Relaxed structures: C2H6Cl2SSe

In C2H6Cl2SSe, every Se atom was replaced by O or Te. Each began in the structure of C2H6Cl2SSe, and the atoms and the lattice relaxed within its symmetry.

C2H6Cl2SSe (P21), relaxed in HSE06+D3 (VASP):
{"group": "P2_1", "cell": {"a": 6.392, "b": 6.816, "c": 8.035, "beta": 97.59}, "sites": [["C", "2a", 0.1276, 0.5033, 0.3003], ["C", "2a", 0.2026, 0.2197, 0.8628], ["Cl", "2a", 0.2659, 0.7293, 0.9115], ["Cl", "2a", 0.3864, 0.9828, 0.3725], ["H", "2a", 0.0867, 0.3344, 0.8757], ["H", "2a", 0.1065, 0.4018, 0.195], ["H", "2a", 0.1918, 0.4289, 0.4154], ["H", "2a", 0.2099, 0.1134, 0.9646], ["H", "2a", 0.2289, 0.6264, 0.277], ["H", "2a", 0.3562, 0.2854, 0.8551], ["S", "2a", 0.1191, 0.106, 0.6666], ["Se", "2a", 0.3316, 0.8469, 0.6513]]}

C2H6Cl2SSe (P21), relaxed in rVV10 (our DFT code):
{"group": "P2_1", "cell": {"a": 6.408, "b": 6.779, "c": 7.834, "beta": 98.95}, "sites": [["C", "2a", 0.1309, 0.5084, 0.3064], ["C", "2a", 0.2037, 0.2177, 0.8808], ["Cl", "2a", 0.2616, 0.7165, 0.9172], ["Cl", "2a", 0.3981, 0.9881, 0.3579], ["H", "2a", 0.0875, 0.3316, 0.8985], ["H", "2a", 0.1051, 0.3933, 0.2074], ["H", "2a", 0.2004, 0.4475, 0.4317], ["H", "2a", 0.209, 0.1007, 0.9779], ["H", "2a", 0.23, 0.6283, 0.2696], ["H", "2a", 0.3595, 0.2838, 0.8808], ["S", "2a", 0.1199, 0.1183, 0.667], ["Se", "2a", 0.3381, 0.8442, 0.6508]]}

C2H6Cl2SSe (P21), relaxed in r2SCAN+D3(BJ) (our DFT code):
{"group": "P2_1", "cell": {"a": 6.36, "b": 6.78, "c": 7.857, "beta": 98.68}, "sites": [["C", "2a", 0.1335, 0.5056, 0.3055], ["C", "2a", 0.1999, 0.2181, 0.8724], ["Cl", "2a", 0.2624, 0.7228, 0.9141], ["Cl", "2a", 0.3894, 0.9858, 0.3629], ["H", "2a", 0.0824, 0.3316, 0.8865], ["H", "2a", 0.1089, 0.3966, 0.2029], ["H", "2a", 0.2022, 0.4393, 0.4271], ["H", "2a", 0.2058, 0.1059, 0.9722], ["H", "2a", 0.2327, 0.6276, 0.2744], ["H", "2a", 0.3548, 0.2846, 0.8698], ["S", "2a", 0.1163, 0.1117, 0.6652], ["Se", "2a", 0.3317, 0.8485, 0.6493]]}

C2H6Cl2SO (P21), relaxed in rVV10 (our DFT code):
{"group": "P2_1", "cell": {"a": 5.608, "b": 7.066, "c": 7.817, "beta": 102.96}, "sites": [["C", "2a", 0.0773, 0.1817, 0.6998], ["C", "2a", 0.2426, 0.4761, 0.152], ["Cl", "2a", 0.3424, 0.9584, 0.1178], ["Cl", "2a", 0.4836, 0.0519, 0.3938], ["H", "2a", 0.0838, 0.7543, 0.3779], ["H", "2a", 0.1386, 0.2477, 0.8289], ["H", "2a", 0.165, 0.5542, 0.0312], ["H", "2a", 0.2228, 0.1801, 0.6268], ["H", "2a", 0.3111, 0.3365, 0.126], ["H", "2a", 0.3905, 0.5573, 0.2351], ["O", "2a", 0.2084, 0.8413, 0.8532], ["S", "2a", 0.0101, 0.4386, 0.2748]]}

C2H6Cl2SO (P21), relaxed in r2SCAN+D3(BJ) (our DFT code):
{"group": "P2_1", "cell": {"a": 5.614, "b": 7.107, "c": 7.835, "beta": 102.92}, "sites": [["C", "2a", 0.0802, 0.1818, 0.7042], ["C", "2a", 0.2387, 0.4764, 0.1564], ["Cl", "2a", 0.3406, 0.9577, 0.1159], ["Cl", "2a", 0.4762, 0.044, 0.384], ["H", "2a", 0.0799, 0.7562, 0.3692], ["H", "2a", 0.144, 0.2435, 0.8334], ["H", "2a", 0.1666, 0.5551, 0.0367], ["H", "2a", 0.2222, 0.1833, 0.6299], ["H", "2a", 0.3051, 0.338, 0.1304], ["H", "2a", 0.3864, 0.5542, 0.2402], ["O", "2a", 0.2079, 0.8458, 0.8504], ["S", "2a", 0.0054, 0.4421, 0.2748]]}

C2H6Cl2STe (P21), relaxed in rVV10 (our DFT code):
{"group": "P2_1", "cell": {"a": 6.692, "b": 6.817, "c": 8.06, "beta": 99.56}, "sites": [["C", "2a", 0.1167, 0.505, 0.3019], ["C", "2a", 0.1938, 0.2263, 0.8833], ["Cl", "2a", 0.2778, 0.7203, 0.9403], ["Cl", "2a", 0.3899, 0.9824, 0.3498], ["H", "2a", 0.0784, 0.3348, 0.9009], ["H", "2a", 0.0867, 0.3942, 0.2025], ["H", "2a", 0.1767, 0.437, 0.4229], ["H", "2a", 0.2038, 0.1089, 0.9773], ["H", "2a", 0.2207, 0.6182, 0.2707], ["H", "2a", 0.341, 0.2974, 0.886], ["S", "2a", 0.119, 0.126, 0.6738], ["Te", "2a", 0.3577, 0.8276, 0.6603]]}

C2H6Cl2STe (P21), relaxed in r2SCAN+D3(BJ) (our DFT code):
{"group": "P2_1", "cell": {"a": 6.651, "b": 6.819, "c": 8.073, "beta": 98.96}, "sites": [["C", "2a", 0.1166, 0.506, 0.3003], ["C", "2a", 0.1946, 0.2234, 0.8788], ["Cl", "2a", 0.2749, 0.7223, 0.9337], ["Cl", "2a", 0.3877, 0.9843, 0.3553], ["H", "2a", 0.0798, 0.3326, 0.895], ["H", "2a", 0.0899, 0.3977, 0.2004], ["H", "2a", 0.1769, 0.4371, 0.4191], ["H", "2a", 0.2032, 0.1089, 0.9737], ["H", "2a", 0.2186, 0.6215, 0.2711], ["H", "2a", 0.3417, 0.2931, 0.8798], ["S", "2a", 0.1199, 0.1206, 0.674], ["Te", "2a", 0.3531, 0.831, 0.6577]]}

C2H6Cl2STe (P21), held on the lattice of C2H6Cl2SSe, relaxed in HSE06+D3 (VASP):
{"group": "P2_1", "cell": {"a": 6.401, "b": 6.822, "c": 7.993, "beta": 98.08}, "sites": [["C", "2a", 0.125, 0.506, 0.3006], ["C", "2a", 0.1965, 0.2244, 0.8746], ["Cl", "2a", 0.2696, 0.7231, 0.932], ["Cl", "2a", 0.3846, 0.9831, 0.3519], ["H", "2a", 0.0799, 0.3371, 0.889], ["H", "2a", 0.1023, 0.4009, 0.1973], ["H", "2a", 0.183, 0.4327, 0.4189], ["H", "2a", 0.2028, 0.1146, 0.974], ["H", "2a", 0.2329, 0.6223, 0.2758], ["H", "2a", 0.3504, 0.2912, 0.8729], ["S", "2a", 0.1198, 0.117, 0.6728], ["Te", "2a", 0.3525, 0.8258, 0.6567]]}

C2H6Cl2STe (P21), held on the lattice of C2H6Cl2SSe, relaxed in rVV10 (our DFT code):
{"group": "P2_1", "cell": {"a": 6.403, "b": 6.775, "c": 7.844, "beta": 98.85}, "sites": [["C", "2a", 0.1276, 0.504, 0.3043], ["C", "2a", 0.1935, 0.2301, 0.8831], ["Cl", "2a", 0.2706, 0.7196, 0.945], ["Cl", "2a", 0.3845, 0.9761, 0.3383], ["H", "2a", 0.0743, 0.3418, 0.899], ["H", "2a", 0.0974, 0.3939, 0.2013], ["H", "2a", 0.1861, 0.4336, 0.4279], ["H", "2a", 0.2001, 0.1143, 0.9814], ["H", "2a", 0.2382, 0.6172, 0.274], ["H", "2a", 0.3482, 0.299, 0.8847], ["S", "2a", 0.1177, 0.1264, 0.67], ["Te", "2a", 0.3581, 0.8223, 0.6595]]}

C2H6Cl2STe (P21), held on the lattice of C2H6Cl2SSe, relaxed in r2SCAN+D3(BJ) (our DFT code):
{"group": "P2_1", "cell": {"a": 6.36, "b": 6.762, "c": 7.871, "beta": 98.62}, "sites": [["C", "2a", 0.1283, 0.5046, 0.3026], ["C", "2a", 0.1936, 0.2278, 0.8793], ["Cl", "2a", 0.2701, 0.7217, 0.9393], ["Cl", "2a", 0.3836, 0.9771, 0.3439], ["H", "2a", 0.0736, 0.3389, 0.8935], ["H", "2a", 0.101, 0.3971, 0.1989], ["H", "2a", 0.1874, 0.4327, 0.4237], ["H", "2a", 0.2005, 0.1145, 0.9783], ["H", "2a", 0.2371, 0.6201, 0.2749], ["H", "2a", 0.3476, 0.2972, 0.8796], ["S", "2a", 0.1179, 0.1214, 0.671], ["Te", "2a", 0.3539, 0.825, 0.6578]]}
